Relaxed structures: Mn5B2

A uniaxial stress strained Mn5B2 along [010]. Positive strain is tensile. The atoms and the rest of the lattice relaxed, so that the only stress is the imposed one.

Mn5B2 (C2/c), spin-polarized, relaxed in r2SCAN (doubtful):
{"group": "C2/c", "cell": {"a": 11.965, "b": 4.738, "c": 5.553, "beta": 97.36}, "sites": [["B", "8f", 0.1082, 0.1849, 0.5814], ["Mn", "4e", 0, 0.0914, 0.25], ["Mn", "8f", 0.094, 0.3993, 0.9204], ["Mn", "8f", 0.219, 0.0873, 0.3166]]}

Mn5B2 (C2/c), +1% uniaxial strain along [010], spin-polarized, relaxed in PBEsol:
{"group": "C2/c", "cell": {"a": 11.195, "b": 4.416, "c": 5.205, "beta": 97.19}, "sites": [["B", "8f", 0.108, 0.1856, 0.5828], ["Mn", "4e", 0, 0.112, 0.25], ["Mn", "8f", 0.0935, 0.3828, 0.9337], ["Mn", "8f", 0.2215, 0.106, 0.3074]]}

Mn5B2 (C2/c), +1% uniaxial strain along [010], spin-polarized, relaxed in r2SCAN (doubtful):
{"group": "C2/c", "cell": {"a": 11.945, "b": 4.821, "c": 5.525, "beta": 97.38}, "sites": [["B", "8f", 0.1084, 0.1881, 0.5822], ["Mn", "4e", 0, 0.0884, 0.25], ["Mn", "8f", 0.094, 0.4014, 0.9204], ["Mn", "8f", 0.2191, 0.088, 0.3152]]}

Mn5B2 (C2/c), +2% uniaxial strain along [010], spin-polarized, relaxed in PBEsol:
{"group": "C2/c", "cell": {"a": 11.167, "b": 4.46, "c": 5.186, "beta": 97.2}, "sites": [["B", "8f", 0.108, 0.1879, 0.5835], ["Mn", "4e", 0, 0.11, 0.25], ["Mn", "8f", 0.0935, 0.3835, 0.9345], ["Mn", "8f", 0.2215, 0.1048, 0.3072]]}

Mn5B2 (C2/c), +2% uniaxial strain along [010], spin-polarized, relaxed in r2SCAN (doubtful):
{"group": "C2/c", "cell": {"a": 11.937, "b": 4.869, "c": 5.509, "beta": 97.4}, "sites": [["B", "8f", 0.1085, 0.1897, 0.5826], ["Mn", "4e", 0, 0.0866, 0.25], ["Mn", "8f", 0.0939, 0.4026, 0.9204], ["Mn", "8f", 0.2191, 0.0887, 0.3142]]}

Mn5B2 (C2/c), +3% uniaxial strain along [010], spin-polarized, relaxed in PBEsol:
{"group": "C2/c", "cell": {"a": 11.14, "b": 4.503, "c": 5.169, "beta": 97.21}, "sites": [["B", "8f", 0.108, 0.1902, 0.5841], ["Mn", "4e", 0, 0.108, 0.25], ["Mn", "8f", 0.0934, 0.384, 0.9353], ["Mn", "8f", 0.2215, 0.1035, 0.3071]]}

Mn5B2 (C2/c), +3% uniaxial strain along [010], spin-polarized, relaxed in r2SCAN (doubtful):
{"group": "C2/c", "cell": {"a": 11.931, "b": 4.917, "c": 5.492, "beta": 97.43}, "sites": [["B", "8f", 0.1085, 0.1913, 0.5829], ["Mn", "4e", 0, 0.0846, 0.25], ["Mn", "8f", 0.0939, 0.4039, 0.9206], ["Mn", "8f", 0.219, 0.0895, 0.3132]]}

Mn5B2 (C2/c), +3% uniaxial strain along [010], other dimensions held, spin-polarized, relaxed in PBEsol:
{"group": "C2/c", "cell": {"a": 11.224, "b": 4.503, "c": 5.225, "beta": 97.17}, "sites": [["B", "8f", 0.1083, 0.1884, 0.5832], ["Mn", "4e", 0, 0.1084, 0.25], ["Mn", "8f", 0.0935, 0.383, 0.9345], ["Mn", "8f", 0.2215, 0.1043, 0.3075]]}

Mn5B2 (C2/c), +3% uniaxial strain along [010], other dimensions held, spin-polarized, relaxed in r2SCAN (doubtful):
{"group": "C2/c", "cell": {"a": 11.633, "b": 4.917, "c": 5.432, "beta": 97.8}, "sites": [["B", "8f", 0.1077, 0.1941, 0.5831], ["Mn", "4e", 0, 0.0854, 0.25], ["Mn", "8f", 0.0937, 0.4005, 0.9224], ["Mn", "8f", 0.2193, 0.0908, 0.3113]]}
